NbRuPtTi (P4mm)

NbRuPtTi was modelled from NbRuPtAl (P4mm; itself made from RuAl by substitution) by replacing Al by Ti.

The geometry is from PBEsol (420 eV cutoff) under symmetry constraints. Values from the machine-learned potential PET-MAD-S 1.6 follow a separate relaxation.

Computing times, on virtual CPUs of a shared Intel Xeon (Granite Rapids) server
Method | k-points | One run
PBEsol | 13×13×5 | 40 s on 1 CPU
r2SCAN | 13×13×5 | 75 s on 1 CPU
PET-MAD-S 1.6 | n/a | under 1 s on 1 CPU
One run is the wall time to compute the 4-atom cell from scratch, at fixed geometry with those k-points, plus any analysis of its bands, orbitals and charges, which differs between methods.

The plasma energy is the unscreened one, from the bands' slopes on the Fermi surface, which was sampled on a fine grid of its own, and not on the k-mesh. It is not the plasmon's energy, which is shifted by transitions between bands. Among metals that have been measured, Drude fits to optical data mostly come within 10% of such values for simple and noble metals. They are up to about 40% lower for transition metals and their compounds, and lower still for strongly correlated ones. The mean over directions is a root mean square, and can be far from the value in any one direction: here the values in the basal plane and along c differ by a factor of up to 2.0. Spin-orbit coupling can matter with Pt: in tests on metals with 5d elements, it lowered the plasma energy by 5% typically and 17% at most. The resistivity is only the part that phonons cause in a perfect, ordered crystal, by the Boltzmann equation with harmonic phonons and no thermal expansion. In tests, half of 39 compounds measured 1.2 to 2 times PBEsol's, in part from their defects. A third measured more, carbides often several times as much, and a few somewhat less. Spin-orbit coupling is left out, and can matter with Pt: in tests with Ta, W, Re, Ir and Pt, leaving it out put the resistivity 4 to 36% low. The mean over directions is the inverse of the mean conductivity, and is near a polycrystal's value.

The crystal is tetragonal (P4mm). Its primitive cell in fractional coordinates:
a, b, c = 2.923, 2.923, 7.134 Å; α, β, γ = 90°, 90°, 90°
Ti 0 0 0.9816
Nb 0 0 0.5153
Ru 0.5 0.5 0.7757
Pt 0.5 0.5 0.2274

Property | Method and value
Formation energy (eV/atom) | PBEsol gives −0.599, PET-MAD-S 1.6 gives −0.639
Volume per atom (Å³) | PBEsol gives 15.24, PET-MAD-S 1.6 gives 15.61
Resistivity from phonons at 300 K (mean over directions), in μΩ cm | PBEsol gives 29.5
Drude plasma energy (mean over directions), in eV | PBEsol gives 3.87

It has no band gap in PBEsol.

At 0 K, PBEsol finds no imaginary vibration in a supercell of 72 atoms, though PET-MAD-S 1.6 finds a vibration that is very soft or unstable.